Monoclinic Ga4AlAs2P2Sb from first principles

Ga4AlAs2P2Sb was modelled from Ga4AlAs4Sb (Cm; itself made from GaAs by substitution) by replacing 50% of the As by P in an ordered pattern.

How was it computed?
The geometry is from PBEsol (420 eV cutoff) under symmetry constraints. Single-point runs followed with the hybrid HSE06. Values from the machine-learned potential SevenNet-l3i5 follow a separate relaxation.

Computing times, on virtual CPUs of a shared Intel Xeon (Granite Rapids) server
Method | k-points | One run
PBEsol | 6×5×6 | 4.4 min on 1 CPU
r2SCAN+SOC | 6×5×6 | 10 min on 2 CPUs
HSE06 | 4×3×4 | 3.9 min on 4 CPUs
SevenNet-l3i5 | n/a | under 1 s on 1 CPU
One run is the wall time to compute the 10-atom cell from scratch, at fixed geometry with those k-points, plus any analysis of its bands, orbitals and charges, which differs between methods.

The HSE06 k-mesh misses a band edge, which was reached by a step of 0.16 eV along the PBEsol bands. The formation energy's elemental references include orthorhombic P.

Where are the atoms?
Monoclinic, Cm (No. 8), with a = 20.790 Å, b = 4.008 Å, c = 5.660 Å, β = 105.7°
Al 2a (0.0071, 0, 0.027)
Ga 2a (0.5964, 0, 0.598), 2a (0.2041, 0, 0.204), 2a (0.7930, 0, 0.809), 2a (0.3994, 0, 0.363)
P 2a (0.5016, 0, 0.251), 2a (0.2983, 0, 0.045)
As 2a (0.1032, 0, 0.855), 2a (0.6969, 0, 0.447)
Sb 2a (0.8999, 0, 0.650)

What does the calculation predict?
Property | Method and value
Band gap (eV) | PBEsol gives 0.67, HSE06 gives 1.50
Formation energy (eV/atom) | PBEsol gives −0.309, SevenNet-l3i5 gives −0.350
Volume per atom (Å³) | PBEsol gives 22.69, SevenNet-l3i5 gives 23.55
Bulk modulus (GPa) | SevenNet-l3i5 gives 64
Harmonic-mean electron mass (m_e) | PBEsol gives 0.068

In PBEsol the gap is direct; the valence edge is mainly Sb p and Ga p; the conduction edge is mainly Ga s and P s.

What is known of its stability?
At 0 K, SevenNet-l3i5 finds no imaginary vibration in a supercell of 80 atoms.